Relaxed structures: CoSi2

The outermost plane of Si on both faces of a (111) film of CoSi2 was replaced by V, Fe or W. The film has 9 atoms in its cell. They relaxed, at the in-plane lattice that an earlier step gave it.

A (111) film of CoSi2, about 9 Å thick, relaxed in PBEsol (VASP) (doubtful):
9
Lattice="3.7565 0 0 -1.8782 3.2532 0 0 0 20.6688" pbc="T T F"
Si 0 0 6.576
Co 0 2.169 7.235
Si 1.878 1.084 8.031
Si 0 2.169 9.536
Co 1.878 1.084 10.334
Si 0 0 11.133
Si 1.878 1.084 12.638
Co 0 0 13.434
Si 0 2.169 14.093

A (111) film of CoSi2, about 9 Å thick, with V for the outermost Si, relaxed in PBEsol (VASP):
9
Lattice="3.7565 0 0 -1.8782 3.2532 0 0 0 20.5081" pbc="T T F"
V 0 0 6.429
Co 0 2.169 7.195
Si 1.878 1.084 7.919
Si 0 2.169 9.494
Co 1.878 1.084 10.254
Si 0 0 11.014
Si 1.878 1.084 12.589
Co 0 0 13.313
V 0 2.169 14.079

A (111) film of CoSi2, about 9 Å thick, with Fe for the outermost Si, spin-polarized, relaxed in PBEsol (VASP) (doubtful):
9
Lattice="3.7565 0 0 -1.8782 3.2532 0 0 0 20.5081" pbc="T T F"
Fe 0 0 6.54
Co 0 2.169 7.256
Si 1.878 1.084 7.909
Si 0 2.169 9.522
Co 1.878 1.084 10.254
Si 0 0 10.986
Si 1.878 1.084 12.599
Co 0 0 13.252
Fe 0 2.169 13.968

A (111) film of CoSi2, about 9 Å thick, with W for the outermost Si, spin-polarized, relaxed in PBEsol (VASP):
9
Lattice="3.7565 0 0 -1.8782 3.2532 0 0 0 20.5081" pbc="T T F"
W 0 0 6.314
Co 0 2.169 7.118
Si 1.878 1.084 7.954
Si 0 2.169 9.494
Co 1.878 1.084 10.254
Si 0 0 11.015
Si 1.878 1.084 12.554
Co 0 0 13.39
W 0 2.169 14.194
